Relaxed structures: TcCl3

One point defect at a time was put into TcCl3: Cl vacancy (site 2 of 2); Cl-on-Tc antisite; Cl interstitial. The perfect cell has 32 atoms. Its lattice was held, and the atoms relaxed.

TcCl3 (C2/m), relaxed in r2SCAN+rVV10:
{"group": "C2/m", "cell": {"a": 6.047, "b": 9.48, "c": 6.23, "beta": 107.3}, "sites": [["Cl", "4i", 0.2469, 0.5, 0.7233], ["Cl", "8j", 0.2369, 0.3284, 0.2166], ["Tc", "4g", 0, 0.1357, 0]]}

A neutral Cl vacancy (site 2 of 2) in TcCl3 (C2/m), 32-atom cell, relaxed in r2SCAN+rVV10:
31
Lattice="4.9528 4.7399 -5.8846 4.9528 -4.7399 -5.8846 -7.1397 -4.7399 -6.0407" pbc="T T T"
Cl -0.121 -4.765 -13.635
Cl 2.796 -3.078 -13.147
Cl 5.814 -1.696 -13.142
Cl -0.101 -1.57 -13.072
Tc 0.833 -6.026 -11.893
Tc 0.811 -3.511 -11.948
Tc -2.184 -1.295 -11.897
Tc 3.863 -1.32 -11.898
Cl -1.185 -6.341 -10.639
Cl -1.078 -3.055 -10.578
Cl 4.846 -3.137 -10.572
Cl 7.859 -1.624 -10.531
Cl -1.205 0.021 -10.25
Cl 1.857 -4.661 -10.249
Cl 4.781 -0.033 -10.213
Cl -2.044 -4.705 -7.623
Cl 0.943 -0.044 -7.616
Cl 3.96 -4.76 -7.521
Cl -5.133 -3.113 -7.31
Cl -2.095 -1.599 -7.253
Cl 0.945 -3.149 -7.189
Cl 3.932 -1.637 -7.198
Cl 3.967 1.609 -7.147
Tc -1.1 -3.405 -5.949
Tc 4.949 -3.438 -5.882
Tc 1.933 -1.29 -5.919
Tc 1.912 1.256 -5.94
Cl -3.15 -3.128 -4.696
Cl 2.941 -3.111 -4.605
Cl -0.063 -1.628 -4.634
Cl 2.939 0.008 -4.266

A neutral Cl vacancy (site 2 of 2) in TcCl3 (C2/m), 32-atom cell, relaxed in rVV10:
31
Lattice="5.0065 4.8295 -5.8325 5.0065 -4.8295 -5.8325 -7.2136 -4.8295 -5.9843" pbc="T T T"
Cl -0.141 -4.846 -13.508
Cl 2.87 -3.143 -13.092
Cl 5.902 -1.72 -13.059
Cl -0.069 -1.578 -12.977
Tc 0.875 -3.54 -11.854
Tc 0.848 -6.149 -11.786
Tc 3.897 -1.352 -11.797
Tc -2.189 -1.337 -11.786
Cl -1.215 -6.423 -10.522
Cl 4.861 -3.207 -10.443
Cl -1.047 -3.091 -10.446
Cl 7.945 -1.652 -10.402
Cl 1.91 -4.75 -10.155
Cl 4.819 -0.05 -10.076
Cl -1.206 0.044 -10.149
Cl -2.1 -4.804 -7.582
Cl 4.01 -4.851 -7.465
Cl 0.948 -0.049 -7.537
Cl -5.175 -3.17 -7.277
Cl 0.946 -3.234 -7.156
Cl 3.978 -1.657 -7.177
Cl -2.107 -1.643 -7.223
Cl 4.043 1.623 -7.091
Tc -1.129 -3.491 -5.885
Tc 1.94 -1.369 -5.859
Tc 1.923 1.324 -5.883
Tc 4.996 -3.465 -5.836
Cl -3.2 -3.183 -4.606
Cl -0.1 -1.671 -4.552
Cl 2.953 -3.193 -4.528
Cl 2.946 -0.001 -4.225

A neutral Cl-on-Tc antisite in TcCl3 (C2/m), 32-atom cell, relaxed in r2SCAN+rVV10:
32
Lattice="4.9528 4.7399 -5.8846 4.9528 -4.7399 -5.8846 -7.1397 -4.7399 -6.0407" pbc="T T T"
Cl -0.257 -5.32 -13.881
Cl 3.126 -2.95 -13.288
Cl -0.371 -1.47 -13.214
Cl 5.948 -1.558 -13.066
Tc -2.21 -8.128 -11.881
Tc 0.836 -6.046 -11.886
Cl 0.836 -3.801 -11.886
Tc -2.182 -1.255 -11.88
Tc 3.855 -1.255 -11.893
Cl -1.198 -6.286 -10.647
Cl 4.87 -3.092 -10.558
Cl 7.817 -1.558 -10.551
Cl 2.044 -1.47 -10.559
Cl -1.454 -2.95 -10.485
Cl 4.894 0.062 -10.27
Cl -1.24 0.062 -10.235
Cl 1.929 -5.32 -9.891
Cl -2.04 -4.678 -7.653
Cl 0.96 0.056 -7.591
Cl 3.918 -4.678 -7.462
Cl 0.952 -3.044 -7.263
Cl -5.13 -3.29 -7.154
Cl 3.918 -1.58 -7.168
Cl -2.082 -1.546 -7.241
Cl 3.942 1.648 -7.174
Tc -1.07 -3.388 -6.008
Tc 1.93 -1.222 -5.924
Tc 1.93 1.339 -5.924
Cl -3.103 -3.29 -4.85
Cl -0.058 -1.58 -4.679
Cl 2.907 -3.044 -4.584
Cl 2.899 0.056 -4.257

A neutral Cl-on-Tc antisite in TcCl3 (C2/m), 32-atom cell, relaxed in rVV10:
32
Lattice="5.0065 4.8295 -5.8325 5.0065 -4.8295 -5.8325 -7.2136 -4.8295 -5.9843" pbc="T T T"
Cl -0.299 -5.413 -13.764
Cl 3.162 -3.006 -13.195
Cl -0.352 -1.496 -13.134
Cl 6.011 -1.588 -12.972
Tc -2.219 -8.272 -11.776
Tc 0.848 -6.149 -11.779
Cl 0.848 -3.858 -11.779
Tc -2.191 -1.292 -11.777
Tc 3.887 -1.292 -11.781
Cl -1.212 -6.397 -10.516
Cl 4.911 -3.154 -10.429
Cl -1.467 -3.006 -10.362
Cl 7.905 -1.588 -10.433
Cl 2.048 -1.496 -10.423
Cl -1.234 0.062 -10.119
Cl 4.946 0.064 -10.149
Cl 1.994 -5.413 -9.793
Cl -2.077 -4.768 -7.606
Cl 0.961 0.053 -7.533
Cl 3.963 -4.766 -7.424
Cl 0.963 -3.109 -7.23
Cl -2.099 -1.568 -7.209
Cl -5.167 -3.354 -7.127
Cl 3.971 -1.615 -7.139
Cl 3.998 1.676 -7.144
Tc -1.092 -3.442 -5.949
Tc 1.951 -1.272 -5.87
Tc 1.951 1.382 -5.87
Cl -3.15 -3.354 -4.765
Cl -0.068 -1.615 -4.602
Cl 2.94 -3.109 -4.511
Cl 2.942 0.053 -4.208

A neutral Cl interstitial in TcCl3 (C2/m), 32-atom cell, relaxed in r2SCAN+rVV10:
33
Lattice="4.9528 4.7399 -5.8846 4.9528 -4.7399 -5.8846 -7.1397 -4.7399 -6.0407" pbc="T T T"
Cl -0.15 -4.725 -13.485
Cl 5.567 -1.91 -13.531
Cl 2.72 -3.018 -13.317
Cl -0.251 -1.609 -13.114
Tc 3.835 -1.301 -11.96
Tc 0.864 -3.434 -11.879
Tc 0.903 -5.976 -11.828
Tc -2.266 -1.351 -11.759
Cl 7.401 -1.362 -11.31
Cl 4.771 -3.27 -10.823
Cl -1.172 -6.184 -10.674
Cl -1.02 -3.136 -10.587
Cl 1.902 -1.594 -10.612
Cl -0.895 0.208 -10.589
Cl 1.868 -4.671 -10.169
Cl 4.836 -0.162 -10.17
Cl -2.927 -1.413 -9.466
Cl -2.095 -4.581 -7.616
Cl 1.052 -0.317 -7.625
Cl 4.183 -4.719 -7.5
Cl -5.076 -3.008 -7.314
Cl 4.061 -1.525 -7.348
Cl 4.025 1.601 -7.212
Cl 1.113 -3.357 -7.066
Cl -1.851 -1.475 -6.889
Tc 1.86 1.268 -6.18
Tc -0.981 -3.482 -5.884
Tc 4.935 -3.188 -5.896
Tc 2.163 -1.462 -5.918
Cl -3.005 -3.068 -4.63
Cl 0.167 -1.748 -4.546
Cl 3.059 -3.088 -4.403
Cl 2.96 0.181 -4.431

A neutral Cl interstitial in TcCl3 (C2/m), 32-atom cell, relaxed in rVV10:
33
Lattice="5.0065 4.8295 -5.8325 5.0065 -4.8295 -5.8325 -7.2136 -4.8295 -5.9843" pbc="T T T"
Cl -0.152 -4.823 -13.364
Cl 5.653 -1.918 -13.444
Cl 2.783 -3.125 -13.23
Cl -0.239 -1.647 -13.058
Tc -2.156 -8.094 -11.851
Tc 0.865 -3.465 -11.773
Tc 3.862 -1.397 -11.845
Tc 0.899 -6.131 -11.71
Tc -2.264 -1.356 -11.673
Cl 7.482 -1.399 -11.15
Cl 4.796 -3.367 -10.669
Cl -1.195 -6.321 -10.521
Cl -1.087 -3.226 -10.495
Cl 1.886 -1.614 -10.471
Cl -0.81 0.194 -10.519
Cl 1.854 -4.755 -10.059
Cl 4.896 -0.184 -10.092
Cl -2.893 -1.347 -9.342
Cl 1.019 -0.29 -7.583
Cl 4.208 -4.791 -7.475
Cl -2.113 -4.691 -7.53
Cl -5.092 -3.069 -7.344
Cl 4.095 -1.546 -7.294
Cl 4.043 1.65 -7.192
Cl 1.125 -3.403 -7.043
Cl -1.847 -1.491 -6.782
Tc 1.856 1.314 -6.117
Tc 2.148 -1.46 -5.868
Tc -0.977 -3.518 -5.821
Cl -3.053 -3.136 -4.554
Cl 3.114 -3.139 -4.387
Cl 0.172 -1.799 -4.426
Cl 2.986 0.185 -4.363
